Relaxed structures: MgPbSSe

Biaxial strain was applied to MgPbSSe in the (0001) plane. Positive strain is tensile. Indices refer to the conventional cell of the ordered crystal (P-6m2). The atoms and the rest of the lattice relaxed, so that the only stress is the imposed one.

MgPbSSe (P-6m2), relaxed in PBEsol (VASP):
{"group": "P-6m2", "cell": {"a": 3.919, "c": 13.828}, "sites": [["Mg", "2g", 0, 0, 0.3909], ["Pb", "2g", 0, 0, 0.1344], ["S", "1c", "1/3", "2/3", 0], ["S", "1d", "1/3", "2/3", 0.5], ["Se", "2i", "2/3", "1/3", 0.2815]]}

MgPbSSe (P-6m2), relaxed in LDA (GPAW):
{"group": "P-6m2", "cell": {"a": 3.875, "c": 13.692}, "sites": [["Mg", "2g", 0, 0, 0.3911], ["Pb", "2g", 0, 0, 0.1345], ["S", "1c", "1/3", "2/3", 0], ["S", "1d", "1/3", "2/3", 0.5], ["Se", "2i", "2/3", "1/3", 0.2818]]}

MgPbSSe (P-6m2), relaxed in SCAN (VASP):
{"group": "P-6m2", "cell": {"a": 3.936, "c": 13.89}, "sites": [["Mg", "2g", 0, 0, 0.391], ["Pb", "2g", 0, 0, 0.1347], ["S", "1c", "1/3", "2/3", 0], ["S", "1d", "1/3", "2/3", 0.5], ["Se", "2i", "2/3", "1/3", 0.2824]]}

MgPbSSe (P-6m2), -0.8% biaxial strain in the (0001) plane, relaxed in PBEsol (VASP):
{"group": "P-6m2", "cell": {"a": 3.888, "c": 13.895}, "sites": [["Mg", "2g", 0, 0, 0.3913], ["Pb", "2g", 0, 0, 0.1346], ["S", "1c", "1/3", "2/3", 0], ["S", "1d", "1/3", "2/3", 0.5], ["Se", "2i", "2/3", "1/3", 0.2817]]}

MgPbSSe (P-6m2), -0.8% biaxial strain in the (0001) plane, relaxed in LDA (GPAW):
{"group": "P-6m2", "cell": {"a": 3.844, "c": 13.761}, "sites": [["Mg", "2g", 0, 0, 0.3915], ["Pb", "2g", 0, 0, 0.1347], ["S", "1c", "1/3", "2/3", 0], ["S", "1d", "1/3", "2/3", 0.5], ["Se", "2i", "2/3", "1/3", 0.2819]]}

MgPbSSe (P-6m2), -0.8% biaxial strain in the (0001) plane, relaxed in SCAN (VASP):
{"group": "P-6m2", "cell": {"a": 3.905, "c": 13.954}, "sites": [["Mg", "2g", 0, 0, 0.3914], ["Pb", "2g", 0, 0, 0.1349], ["S", "1c", "1/3", "2/3", 0], ["S", "1d", "1/3", "2/3", 0.5], ["Se", "2i", "2/3", "1/3", 0.2825]]}

MgPbSSe (P-6m2), +0.8% biaxial strain in the (0001) plane, relaxed in PBEsol (VASP):
{"group": "P-6m2", "cell": {"a": 3.95, "c": 13.762}, "sites": [["Mg", "2g", 0, 0, 0.3906], ["Pb", "2g", 0, 0, 0.1342], ["S", "1c", "1/3", "2/3", 0], ["S", "1d", "1/3", "2/3", 0.5], ["Se", "2i", "2/3", "1/3", 0.2814]]}

MgPbSSe (P-6m2), +0.8% biaxial strain in the (0001) plane, relaxed in LDA (GPAW):
{"group": "P-6m2", "cell": {"a": 3.906, "c": 13.623}, "sites": [["Mg", "2g", 0, 0, 0.3908], ["Pb", "2g", 0, 0, 0.1343], ["S", "1c", "1/3", "2/3", 0], ["S", "1d", "1/3", "2/3", 0.5], ["Se", "2i", "2/3", "1/3", 0.2816]]}

MgPbSSe (P-6m2), +0.8% biaxial strain in the (0001) plane, relaxed in SCAN (VASP):
{"group": "P-6m2", "cell": {"a": 3.968, "c": 13.829}, "sites": [["Mg", "2g", 0, 0, 0.3907], ["Pb", "2g", 0, 0, 0.1345], ["S", "1c", "1/3", "2/3", 0], ["S", "1d", "1/3", "2/3", 0.5], ["Se", "2i", "2/3", "1/3", 0.2822]]}

MgPbSSe (P-6m2), +1.6% biaxial strain in the (0001) plane, relaxed in PBEsol (VASP):
{"group": "P-6m2", "cell": {"a": 3.982, "c": 13.696}, "sites": [["Mg", "2g", 0, 0, 0.3902], ["Pb", "2g", 0, 0, 0.1339], ["S", "1c", "1/3", "2/3", 0], ["S", "1d", "1/3", "2/3", 0.5], ["Se", "2i", "2/3", "1/3", 0.2812]]}

MgPbSSe (P-6m2), +1.6% biaxial strain in the (0001) plane, relaxed in LDA (GPAW):
{"group": "P-6m2", "cell": {"a": 3.937, "c": 13.556}, "sites": [["Mg", "2g", 0, 0, 0.3904], ["Pb", "2g", 0, 0, 0.1341], ["S", "1c", "1/3", "2/3", 0], ["S", "1d", "1/3", "2/3", 0.5], ["Se", "2i", "2/3", "1/3", 0.2814]]}

MgPbSSe (P-6m2), +1.6% biaxial strain in the (0001) plane, relaxed in SCAN (VASP):
{"group": "P-6m2", "cell": {"a": 3.999, "c": 13.768}, "sites": [["Mg", "2g", 0, 0, 0.3903], ["Pb", "2g", 0, 0, 0.1343], ["S", "1c", "1/3", "2/3", 0], ["S", "1d", "1/3", "2/3", 0.5], ["Se", "2i", "2/3", "1/3", 0.282]]}

MgPbSSe (P-6m2), +1.6% biaxial strain in the (0001) plane, other dimensions held, relaxed in PBEsol (VASP):
{"group": "P-6m2", "cell": {"a": 3.982, "c": 13.828}, "sites": [["Mg", "2g", 0, 0, 0.3903], ["Pb", "2g", 0, 0, 0.1339], ["S", "1c", "1/3", "2/3", 0], ["S", "1d", "1/3", "2/3", 0.5], ["Se", "2i", "2/3", "1/3", 0.2809]]}

MgPbSSe (P-6m2), +1.6% biaxial strain in the (0001) plane, other dimensions held, relaxed in LDA (GPAW):
{"group": "P-6m2", "cell": {"a": 3.937, "c": 13.692}, "sites": [["Mg", "2g", 0, 0, 0.3904], ["Pb", "2g", 0, 0, 0.134], ["S", "1c", "1/3", "2/3", 0], ["S", "1d", "1/3", "2/3", 0.5], ["Se", "2i", "2/3", "1/3", 0.2812]]}

MgPbSSe (P-6m2), +1.6% biaxial strain in the (0001) plane, other dimensions held, relaxed in SCAN (VASP):
{"group": "P-6m2", "cell": {"a": 3.999, "c": 13.89}, "sites": [["Mg", "2g", 0, 0, 0.3904], ["Pb", "2g", 0, 0, 0.1343], ["S", "1c", "1/3", "2/3", 0], ["S", "1d", "1/3", "2/3", 0.5], ["Se", "2i", "2/3", "1/3", 0.2818]]}
